Computed properties of MnFe2PtCo2 (P4mm)

MnFe2PtCo2 was built from MnFe2PtNi2 (P4mm; itself made from NiFe by substitution) by replacing Ni by Co.

How was it computed?
Structure relaxed by PBEsol in a DFT program. Relaxed separately: the machine-learned potential MACE-MPA-0.

Computing times, on virtual CPUs of a shared AMD EPYC server
Method | k-points | One run
PBEsol | 13×13×2 | 3.8 min on 1 CPU
r2SCAN | 13×13×2 | 2.2 min on 2 CPUs
MACE-MPA-0 | n/a | under 1 s on 1 CPU
PBEsol+DMFT (w2dynamics) | 18×18×6 | not given
One run is the wall time to compute the 12-atom cell from scratch, at fixed geometry with those k-points, plus any analysis of its bands, orbitals and charges, which differs between methods. DMFT's k-points and times are for primitive cells, which can have fewer atoms, and one run covers its bands and all the iterations of its loop.

The formation energy's elemental references include antiferromagnetic fcc Mn. Bulk MnFe2PtCo2 was computed with one antiparallel order, which can lower its symmetry. At its relaxed geometry under PBEsol, the parallel order ends within 15 meV per magnetic atom, so the true order is left open.

Where are the atoms?
{"space_group": "P4mm (No. 99)", "abc_angstrom": [2.752, 2.752, 9.473], "angles": [90, 90, 90], "sites": [["Mn", "1a", 0, 0, 0.6426], ["Fe", "1a", 0, 0, 0.0272], ["Fe", "1a", 0, 0, 0.3322], ["Co", "1b", 0.5, 0.5, 0.1818], ["Co", "1b", 0.5, 0.5, 0.4796], ["Pt", "1b", 0.5, 0.5, 0.8366]]}

What is known of its stability?
At 0 K, MACE-MPA-0 finds no imaginary vibration in a supercell of 48 atoms.

What does the calculation predict?
Property | Method and value
Formation energy (eV/atom) | MACE-MPA-0 gives −0.102
Volume per atom (Å³) | MACE-MPA-0 gives 12.64
Bulk modulus (GPa) | MACE-MPA-0 gives 196

The hybrid HSE06 in a DFT program has no result, as its electronic state failed the program's own checks. The hybrid HSE03 in a DFT program has no result, as its electronic state failed the program's own checks. Dynamical mean-field theory (PBEsol+DMFT in w2dynamics; U = 7.3 eV and J = 0.88 eV on Co d; U = 6.6 eV and J = 0.82 eV on Fe d; U = 6 eV and J = 0.76 eV on Mn d) describes the paramagnet at 600 K. Such results depend on U and J. The paramagnet is a bad metal, in which d electrons of Mn and Fe scatter too strongly to form quasiparticles, so it has no mass enhancement. It has unscreened d moments of up to 3.5 μB.